Relaxed structures: Ni2GeSi

A uniaxial stress strained Ni2GeSi along [001]. Positive strain is tensile. Indices refer to the conventional cell of the ordered crystal (Pmc21). The atoms and the rest of the lattice relaxed, so that the only stress is the imposed one.

Ni2GeSi (Pmc21), +1% uniaxial strain along [001], relaxed in PBE (VASP):
{"group": "Pmc2_1", "cell": {"a": 3.396, "b": 5.743, "c": 5.346}, "sites": [["Ge", "2a", 0, 0.3335, 0.1832], ["Ni", "2a", 0, 0.058, 0.5084], ["Ni", "2b", 0.5, 0.4349, 0.4962], ["Si", "2b", 0.5, 0.1643, 0.8121]]}

Ni2GeSi (Pmc21), +2% uniaxial strain along [001], relaxed in PBE (VASP):
{"group": "Pmc2_1", "cell": {"a": 3.378, "b": 5.734, "c": 5.399}, "sites": [["Ge", "2a", 0, 0.3327, 0.1836], ["Ni", "2a", 0, 0.0583, 0.508], ["Ni", "2b", 0.5, 0.4344, 0.4964], ["Si", "2b", 0.5, 0.1654, 0.8121]]}

Ni2GeSi (Pmc21), +3% uniaxial strain along [001], relaxed in PBE (VASP):
{"group": "Pmc2_1", "cell": {"a": 3.349, "b": 5.736, "c": 5.452}, "sites": [["Ge", "2a", 0, 0.3314, 0.1839], ["Ni", "2a", 0, 0.0587, 0.5076], ["Ni", "2b", 0.5, 0.4339, 0.4965], ["Si", "2b", 0.5, 0.1669, 0.8119]]}

Ni2GeSi (Pmc21), +3% uniaxial strain along [001], other dimensions held, relaxed in PBE (VASP):
{"group": "Pmc2_1", "cell": {"a": 3.415, "b": 5.747, "c": 5.452}, "sites": [["Ge", "2a", 0, 0.3337, 0.1848], ["Ni", "2a", 0, 0.0574, 0.507], ["Ni", "2b", 0.5, 0.4348, 0.4972], ["Si", "2b", 0.5, 0.1646, 0.811]]}
